Relaxed structures: Ta2Nb2AsP3

In Ta2Nb2AsP3, one As atom in 4 was replaced by Se or Sn. All runs used one cell of 32 atoms, in which the atoms and the lattice relaxed.

Se substituting for As in Ta2Nb2AsP3 (C2), 1 in 4, relaxed in PBEsol (VASP):
32
Lattice="2.3801 5.6908 -4.7365 2.3801 -5.6908 -4.7365 -9.4551 0 0.0326" pbc="T T T"
Ta -4.708 -0.035 -7.075
Ta 0.029 -0.035 -7.093
Se -2.339 0.953 -7.084
As 2.388 0.959 -7.101
Nb -5.916 -2.814 -5.865
Nb -1.189 -2.811 -5.882
P -3.538 -1.914 -5.904
P 1.192 -1.909 -5.925
Nb -3.549 2.882 -5.876
Nb 1.177 2.876 -5.891
P -5.897 3.783 -5.903
P -1.169 3.793 -5.914
P -2.349 -4.761 -4.719
P 2.377 -4.765 -4.738
Ta -2.349 -0.039 -4.715
Ta 2.381 -0.033 -4.74
P -4.71 0.93 -4.714
P 0.019 0.926 -4.727
Ta -4.709 5.652 -4.718
Ta 0.015 5.657 -4.725
Nb -3.51 -2.809 -3.556
Nb 1.219 -2.815 -3.574
Nb -5.87 2.88 -3.55
Nb -1.143 2.876 -3.567
P -5.89 -1.898 -3.518
P -1.162 -1.908 -3.53
P -3.521 3.777 -3.528
P 1.204 3.782 -3.54
Ta 0.008 -0.029 -2.364
As -2.354 0.96 -2.353
Ta -4.719 -0.023 -2.348
As -7.085 0.96 -2.343

Sn substituting for As in Ta2Nb2AsP3 (C2), 1 in 4, relaxed in PBEsol (VASP):
32
Lattice="2.4055 5.6854 -4.7733 2.4055 -5.6854 -4.7733 -9.5286 0 0.0468" pbc="T T T"
Ta 0.116 -0.057 -7.156
As 2.417 0.982 -7.154
Ta -4.81 -0.057 -7.105
Sn -2.347 0.967 -7.131
P -3.546 -1.884 -5.967
P 1.23 -1.93 -5.965
P -1.188 3.778 -5.964
Nb -5.946 -2.829 -5.889
Nb -1.183 -2.812 -5.914
Nb -3.616 2.935 -5.87
Nb 1.172 2.865 -5.93
P -5.974 3.774 -5.938
Ta 2.403 -0.028 -4.784
P 0.006 0.902 -4.779
Ta 0.026 5.657 -4.75
P -7.106 -4.784 -4.709
P -2.356 -4.753 -4.749
Ta -2.376 -0.053 -4.663
P -4.744 0.932 -4.739
Nb -3.483 -2.751 -3.618
Nb 1.257 -2.82 -3.605
Nb -5.917 2.874 -3.574
Nb -1.154 2.856 -3.599
P 1.199 3.756 -3.57
P -5.911 -1.908 -3.524
P -1.126 -1.912 -3.55
P -3.554 3.801 -3.521
Ta -4.753 -0.013 -2.357
Ta 0.012 -0.018 -2.381
As -7.14 0.965 -2.377
As -2.365 0.965 -2.338
Ta -7.129 -0.053 -0.052
